Relaxed structures: Cs2TeN2

In Cs2TeN2, every Te atom was replaced by S or Se. Each began in the structure of Cs2TeN2, and the atoms and the lattice relaxed within its symmetry.

Cs2TeN2 (R-3m), relaxed in PBEsol (Quantum ESPRESSO):
{"group": "R-3m", "cell": {"a": 6.192, "c": 15.423}, "sites": [["Cs", "6c", 0, 0, 0.2497], ["N", "6c", 0, 0, 0.4638], ["Te", "3a", 0, 0, 0]]}

Cs2TeN2 (R-3m), relaxed in LDA (VASP):
{"group": "R-3m", "cell": {"a": 6.017, "c": 15.09}, "sites": [["Cs", "6c", 0, 0, 0.2487], ["N", "6c", 0, 0, 0.4629], ["Te", "3a", 0, 0, 0]]}

Cs2TeN2 (R-3m), relaxed in BEEF-vdW (VASP):
{"group": "R-3m", "cell": {"a": 6.473, "c": 16.09}, "sites": [["Cs", "6c", 0, 0, 0.2492], ["N", "6c", 0, 0, 0.4652], ["Te", "3a", 0, 0, 0]]}

Cs2SN2 (R-3m), relaxed in PBEsol (Quantum ESPRESSO):
{"group": "R-3m", "cell": {"a": 5.687, "c": 14.7}, "sites": [["Cs", "6c", 0, 0, 0.2476], ["N", "6c", 0, 0, 0.4619], ["S", "3a", 0, 0, 0]]}

Cs2SN2 (R-3m), relaxed in LDA (VASP):
{"group": "R-3m", "cell": {"a": 5.549, "c": 14.393}, "sites": [["Cs", "6c", 0, 0, 0.2463], ["N", "6c", 0, 0, 0.4611], ["S", "3a", 0, 0, 0]]}

Cs2SN2 (R-3m), relaxed in BEEF-vdW (VASP):
{"group": "R-3m", "cell": {"a": 5.988, "c": 15.357}, "sites": [["Cs", "6c", 0, 0, 0.2484], ["N", "6c", 0, 0, 0.4635], ["S", "3a", 0, 0, 0]]}

Cs2SeN2 (R-3m), relaxed in PBEsol (Quantum ESPRESSO):
{"group": "R-3m", "cell": {"a": 5.854, "c": 14.925}, "sites": [["Cs", "6c", 0, 0, 0.2478], ["N", "6c", 0, 0, 0.4625], ["Se", "3a", 0, 0, 0]]}

Cs2SeN2 (R-3m), relaxed in LDA (VASP):
{"group": "R-3m", "cell": {"a": 5.699, "c": 14.615}, "sites": [["Cs", "6c", 0, 0, 0.2465], ["N", "6c", 0, 0, 0.4617], ["Se", "3a", 0, 0, 0]]}

Cs2SeN2 (R-3m), relaxed in BEEF-vdW (VASP):
{"group": "R-3m", "cell": {"a": 6.162, "c": 15.606}, "sites": [["Cs", "6c", 0, 0, 0.2483], ["N", "6c", 0, 0, 0.4641], ["Se", "3a", 0, 0, 0]]}
